Relaxed structures: LiIn

The crystal structure of LiIn was changed from Fd-3m to CuPt type or CsCl type. The composition was held, and the atoms and the lattice relaxed within each structure's symmetry.

LiIn (Fd-3m), unstable to distortion according to a learned potential, relaxed in PBEsol+SOC (VASP):
{"group": "Fd-3m", "origin": 2, "cell": {"a": 6.774}, "sites": [["In", "8b", 0.125, 0.125, 0.625], ["Li", "8a", 0.125, 0.125, 0.125]]}

LiIn (Fd-3m), unstable to distortion according to a learned potential, relaxed in optB88-vdW (CP2K):
{"group": "Fd-3m", "origin": 2, "cell": {"a": 6.922}, "sites": [["In", "8b", 0.125, 0.125, 0.625], ["Li", "8a", 0.125, 0.125, 0.125]]}

LiIn (R-3m), relaxed in PBEsol+SOC (VASP):
{"group": "R-3m", "cell": {"a": 3.167, "c": 14.31}, "sites": [["In", "3b", 0, 0, 0.5], ["Li", "3a", 0, 0, 0]]}

LiIn (R-3m), relaxed in optB88-vdW (CP2K):
{"group": "R-3m", "cell": {"a": 3.262, "c": 14.402}, "sites": [["In", "3b", 0, 0, 0.5], ["Li", "3a", 0, 0, 0]]}

LiIn (Pm-3m), relaxed in r2SCAN (VASP):
{"group": "Pm-3m", "cell": {"a": 3.365}, "sites": [["In", "1b", 0.5, 0.5, 0.5], ["Li", "1a", 0, 0, 0]]}

LiIn (Pm-3m), relaxed in PBEsol+SOC (VASP):
{"group": "Pm-3m", "cell": {"a": 3.337}, "sites": [["In", "1b", 0.5, 0.5, 0.5], ["Li", "1a", 0, 0, 0]]}

LiIn (Pm-3m), relaxed in optB88-vdW (CP2K):
{"group": "Pm-3m", "cell": {"a": 3.416}, "sites": [["In", "1b", 0.5, 0.5, 0.5], ["Li", "1a", 0, 0, 0]]}
